Relaxed structures: Ba2LaRuO6

In Ba2LaRuO6, a fraction x of the O atoms was replaced by S. Every composition used one cell of 10 atoms with 6 of these sites, and the atoms and the lattice relaxed.

Ba2LaRuO6 (Fm-3m), spin-polarized, not the ground state, relaxed in r2SCAN:
{"group": "Fm-3m", "cell": {"a": 8.578}, "sites": [["Ba", "8c", 0.25, 0.25, 0.25], ["La", "4a", 0, 0, 0], ["O", "24e", 0, 0, 0.2725], ["Ru", "4b", 0, 0, 0.5]]}

Ba2LaRuO6 (Fm-3m), spin-polarized, not the ground state, relaxed in PBEsol:
{"group": "Fm-3m", "cell": {"a": 8.516}, "sites": [["Ba", "8c", 0.25, 0.25, 0.25], ["La", "4a", 0, 0, 0], ["O", "24e", 0, 0, 0.272], ["Ru", "4b", 0, 0, 0.5]]}

Ba2LaRuS2O4 (I4/mmm), spin-polarized, not the ground state, unstable to distortion according to a learned potential, relaxed in PBEsol:
{"group": "I4/mmm", "cell": {"a": 6.093, "c": 10.196}, "sites": [["Ba", "4d", 0, 0.5, 0.25], ["La", "2a", 0, 0, 0], ["O", "8h", 0.226, 0.226, 0.5], ["Ru", "2b", 0, 0, 0.5], ["S", "4e", 0, 0, 0.2687]]}

Ba2LaRuS3O3 (Fmm2), spin-polarized, unstable to distortion according to a learned potential, relaxed in PBEsol:
{"group": "Fmm2", "cell": {"a": 8.336, "b": 10.191, "c": 9.52}, "sites": [["Ba", "8b", 0.25, 0.25, 0.2709], ["La", "4a", 0, 0, 0.0282], ["O", "4a", 0, 0, 0.2648], ["O", "8d", 0.2255, 0, 0.4716], ["Ru", "4a", 0, 0, 0.4793], ["S", "4a", 0, 0, 0.7283], ["S", "8c", 0, 0.2313, 0.5072]]}

Ba2LaRuS5O (I4mm), spin-polarized, not the ground state, unstable to distortion according to a learned potential, relaxed in PBEsol:
{"group": "I4mm", "cell": {"a": 7.178, "c": 9.105}, "sites": [["Ba", "4b", 0, 0.5, 0.2606], ["La", "2a", 0, 0, 0.036], ["O", "2a", 0, 0, 0.2746], ["Ru", "2a", 0, 0, 0.487], ["S", "2a", 0, 0, 0.7304], ["S", "8c", 0.2333, 0.2333, 0.4877]]}

Ba2LaRuS6 (Fm-3m), spin-polarized, not the ground state, unstable to distortion according to a learned potential, relaxed in PBEsol:
{"group": "Fm-3m", "cell": {"a": 10.022}, "sites": [["Ba", "8c", 0.25, 0.25, 0.25], ["La", "4a", 0, 0, 0], ["Ru", "4b", 0, 0, 0.5], ["S", "24e", 0, 0, 0.2685]]}
